Relaxed structures: Pt5Pd4

Films of Pt5Pd4 with (010) faces were cut to different thicknesses. Each has the bulk's composition, and bare surfaces. Indices refer to the conventional cell of the ordered crystal (Immm). On the cubic axes of the simpler crystal in which Pd and Pt aren't told apart, (010) is of the type {110}. The in-plane lattice was held at the bulk's, and all atoms relaxed.

Pt5Pd4 (Immm), relaxed in PBEsol (VASP):
{"group": "Immm", "cell": {"a": 2.757, "b": 8.27, "c": 11.658}, "sites": [["Pd", "4g", 0, 0.3346, 0], ["Pd", "4i", 0, 0, 0.3347], ["Pt", "2a", 0, 0, 0], ["Pt", "8l", 0, 0.3324, 0.3329]]}

The (010) surface of Pt5Pd4 (Immm), 4.1 Å film, relaxed in r2SCAN (VASP):
9
Lattice="11.7471 0 0 0 2.7777 0 0 0 15.7726" pbc="T T F"
Pd 0 0 6.58
Pt 3.935 0 6.587
Pt 7.812 0 6.587
Pd 1.954 1.389 7.886
Pt 5.874 1.389 7.886
Pd 9.793 1.389 7.886
Pd 0 0 9.192
Pt 3.935 0 9.185
Pt 7.812 0 9.185

The (010) surface of Pt5Pd4 (Immm), 4.1 Å film, relaxed in PBEsol (VASP):
9
Lattice="11.6581 0 0 0 2.7566 0 0 0 15.7726" pbc="T T F"
Pd 0 0 6.596
Pt 3.898 0 6.589
Pt 7.76 0 6.589
Pd 1.942 1.378 7.886
Pt 5.829 1.378 7.886
Pd 9.716 1.378 7.886
Pd 0 0 9.177
Pt 3.898 0 9.183
Pt 7.76 0 9.183

The (010) surface of Pt5Pd4 (Immm), 8.3 Å film, relaxed in r2SCAN (VASP):
18
Lattice="11.7471 0 0 0 2.7777 0 0 0 19.9074" pbc="T T F"
Pd 0 0 6.46
Pt 3.95 0 6.627
Pt 7.797 0 6.627
Pd 1.951 1.389 7.758
Pd 9.797 1.389 7.758
Pt 5.874 1.389 7.896
Pd 0 0 9.153
Pt 3.929 0 9.334
Pt 7.818 0 9.334
Pt 1.945 1.389 10.573
Pt 9.802 1.389 10.573
Pd 5.874 1.389 10.754
Pt 0 0 12.012
Pd 3.923 0 12.149
Pd 7.824 0 12.149
Pt 1.923 1.389 13.281
Pt 9.824 1.389 13.281
Pd 5.874 1.389 13.447

The (010) surface of Pt5Pd4 (Immm), 8.3 Å film, relaxed in PBEsol (VASP):
18
Lattice="11.6581 0 0 0 2.7566 0 0 0 19.9074" pbc="T T F"
Pd 0 0 6.524
Pt 3.906 0 6.638
Pt 7.752 0 6.638
Pd 1.936 1.378 7.795
Pd 9.723 1.378 7.795
Pt 5.829 1.378 7.89
Pd 0 0 9.192
Pt 3.896 0 9.328
Pt 7.763 0 9.328
Pt 1.934 1.378 10.58
Pt 9.725 1.378 10.58
Pd 5.829 1.378 10.715
Pt 0 0 12.017
Pd 3.893 0 12.113
Pd 7.765 0 12.113
Pt 1.923 1.378 13.269
Pt 9.735 1.378 13.269
Pd 5.829 1.378 13.383

The (010) surface of Pt5Pd4 (Immm), 12.4 Å film, relaxed in r2SCAN (VASP):
27
Lattice="11.7471 0 0 0 2.7777 0 0 0 24.0421" pbc="T T F"
Pd 0 0 6.421
Pt 3.928 0 6.624
Pt 7.819 0 6.624
Pd 1.917 1.389 7.73
Pd 9.83 1.389 7.73
Pt 5.874 1.389 7.854
Pd 0 0 9.156
Pt 3.886 0 9.302
Pt 7.861 0 9.302
Pt 1.916 1.389 10.599
Pt 9.831 1.389 10.599
Pd 5.874 1.389 10.663
Pt 0 0 12.021
Pd 3.892 0 12.021
Pd 7.855 0 12.021
Pt 1.916 1.389 13.443
Pd 5.874 1.389 13.379
Pt 9.831 1.389 13.443
Pt 3.886 0 14.74
Pt 7.861 0 14.74
Pd 0 0 14.886
Pt 5.874 1.389 16.189
Pd 1.917 1.389 16.312
Pd 9.83 1.389 16.312
Pt 3.928 0 17.418
Pt 7.819 0 17.418
Pd 0 0 17.621

The (010) surface of Pt5Pd4 (Immm), 12.4 Å film, relaxed in PBEsol (VASP):
27
Lattice="11.6581 0 0 0 2.7566 0 0 0 24.0421" pbc="T T F"
Pd 0 0 6.536
Pt 3.887 0 6.65
Pt 7.771 0 6.65
Pd 1.916 1.378 7.804
Pd 9.742 1.378 7.804
Pt 5.829 1.378 7.865
Pd 0 0 9.223
Pt 3.872 0 9.317
Pt 7.786 0 9.317
Pt 1.922 1.378 10.622
Pt 9.736 1.378 10.622
Pd 5.829 1.378 10.664
Pt 0 0 12.021
Pd 3.881 0 12.021
Pd 7.777 0 12.021
Pt 1.922 1.378 13.42
Pd 5.829 1.378 13.379
Pt 9.736 1.378 13.42
Pt 3.872 0 14.725
Pt 7.786 0 14.725
Pd 0 0 14.82
Pd 1.916 1.378 16.238
Pt 5.829 1.378 16.177
Pd 9.742 1.378 16.238
Pt 3.887 0 17.392
Pt 7.771 0 17.392
Pd 0 0 17.506

The (010) surface of Pt5Pd4 (Immm), 16.5 Å film, relaxed in r2SCAN (VASP):
36
Lattice="11.7471 0 0 0 2.7777 0 0 0 28.1768" pbc="T T F"
Pd 0 0 6.41
Pt 3.917 0 6.608
Pt 7.83 0 6.608
Pd 1.907 1.389 7.724
Pd 9.84 1.389 7.724
Pt 5.874 1.389 7.822
Pd 0 0 9.159
Pt 3.883 0 9.276
Pt 7.864 0 9.276
Pt 1.924 1.389 10.595
Pd 5.874 1.389 10.637
Pt 9.824 1.389 10.595
Pt 0 0 12.007
Pd 3.91 0 11.991
Pd 7.837 0 11.991
Pt 1.954 1.389 13.421
Pd 5.874 1.389 13.37
Pt 9.793 1.389 13.421
Pd 0 0 14.807
Pt 3.92 0 14.756
Pt 7.827 0 14.756
Pd 1.964 1.389 16.185
Pt 5.874 1.389 16.17
Pd 9.783 1.389 16.185
Pd 0 0 17.54
Pt 3.95 0 17.582
Pt 7.797 0 17.582
Pt 1.991 1.389 18.901
Pt 9.757 1.389 18.901
Pd 5.874 1.389 19.018
Pt 0 0 20.355
Pd 3.966 0 20.453
Pd 7.781 0 20.453
Pt 1.956 1.389 21.569
Pt 9.791 1.389 21.569
Pd 5.874 1.389 21.767

The (010) surface of Pt5Pd4 (Immm), 16.5 Å film, relaxed in PBEsol (VASP):
36
Lattice="11.6581 0 0 0 2.7566 0 0 0 28.1768" pbc="T T F"
Pd 0 0 6.535
Pt 3.888 0 6.646
Pt 7.77 0 6.646
Pd 1.915 1.378 7.806
Pd 9.743 1.378 7.806
Pt 5.829 1.378 7.866
Pd 0 0 9.225
Pt 3.871 0 9.313
Pt 7.788 0 9.313
Pt 1.926 1.378 10.63
Pt 9.732 1.378 10.63
Pd 5.829 1.378 10.668
Pt 0 0 12.019
Pd 3.889 0 12.02
Pd 7.769 0 12.02
Pt 1.942 1.378 13.42
Pd 5.829 1.378 13.39
Pt 9.716 1.378 13.42
Pd 0 0 14.787
Pt 3.887 0 14.757
Pt 7.771 0 14.757
Pd 1.94 1.378 16.157
Pt 5.829 1.378 16.158
Pd 9.718 1.378 16.157
Pd 0 0 17.509
Pt 3.903 0 17.547
Pt 7.755 0 17.547
Pt 1.959 1.378 18.864
Pt 9.7 1.378 18.864
Pd 5.829 1.378 18.952
Pt 0 0 20.311
Pd 3.914 0 20.371
Pd 7.745 0 20.371
Pt 1.941 1.378 21.531
Pt 9.717 1.378 21.531
Pd 5.829 1.378 21.642
